In3AlAsSb3 (P3m1)

This crystal was derived from Ga3AlAsSb3 (P3m1; itself made from GaSb by substitution) by replacing Ga by In.

r2SCAN: meta-GGA DFT (our DFT code), gave the structure
PBEsol: plane-wave DFT (our DFT code), relaxed for itself
PET-OMAD-S: machine-learned potential, relaxed for itself

Computing times, on virtual CPUs of a shared AMD EPYC server
Method | k-points | One run
r2SCAN (our DFT code) | 11×11×3 | 2.1 min on 1 CPU
r2SCAN (VASP) | 11×11×3 | not given
PBEsol (our DFT code) | 11×11×3 | 76 s on 1 CPU
r2SCAN+SOC (our DFT code) | 11×11×3 | 2.6 min on 2 CPUs
mBEEF (VASP) | 11×11×3 | not given
HSE12s (our DFT code) | 9×9×3 | 95 s on 8 CPUs
HSE06 (our DFT code) | 9×9×3 | 85 s on 8 CPUs
PET-OMAD-S | n/a | under 1 s on 1 CPU
One run is the wall time to compute the 8-atom cell from scratch, at fixed geometry with those k-points, plus any analysis of its bands, orbitals and charges, which differs between methods.

The hardness isn't simulated, but is estimated as 0.151 times the shear modulus, by Teter's empirical rule. In tests on known covalent crystals, that was typically within 20% of the measured hardness, and at times 50% off. It leaves out the hardening of real samples by alloying, dopants and other defects. The density of states is a broadened average over interpolated bands, and can be 20% or more from the value at the Fermi level itself.

The crystal is trigonal, P3m1 (No. 156), with a = 4.476 Å, c = 14.764 Å. Its sites are Al 1b (1/3, 2/3, 0.4961); In 1c (2/3, 1/3, 0.2459), 1b (1/3, 2/3, 0.0109), 1c (2/3, 1/3, 0.7489); As 1b (1/3, 2/3, 0.1906); Sb 1c (2/3, 1/3, 0.4394), 1c (2/3, 1/3, 0.9402), 1b (1/3, 2/3, 0.6777).

Property | r2SCAN | PBEsol | PET-OMAD-S
Formation energy (eV/atom) | −0.257 | −0.089 | −0.096
Volume per atom (Å³) | 32.03 | 31.57 | 31.55
Bulk modulus (GPa) | n/a | 48 | 46
Vickers hardness estimate (GPa) | n/a | 3.4 | 3.3
Density of states at E_F (states/eV per atom) | 0.03 | 0.04 | n/a
Shear modulus (GPa) | n/a | 23 | 22

It has no band gap in r2SCAN, and the states at the Fermi level are mainly Sb p.

At 0 K, r2SCAN finds no imaginary vibration at the zone centre.